Relaxed structures: RuPtNi4Si6

In RuPtNi4Si6, every Ni atom was replaced by Co, Pd or Ir. Each began in the structure of RuPtNi4Si6, and the atoms and the lattice relaxed within its symmetry.

RuPtIr4Si6 (I-42m), held on the lattice of RuPtNi4Si6, relaxed in LDA (VASP):
{"group": "I-42m", "cell": {"a": 5.298, "c": 11.226}, "sites": [["Ir", "8i", 0.2451, 0.2451, 0.1337], ["Pt", "2b", 0, 0, 0.5], ["Ru", "2a", 0, 0, 0], ["Si", "4c", 0, 0.5, 0], ["Si", "4d", 0, 0.5, 0.25], ["Si", "4e", 0, 0, 0.2521]]}
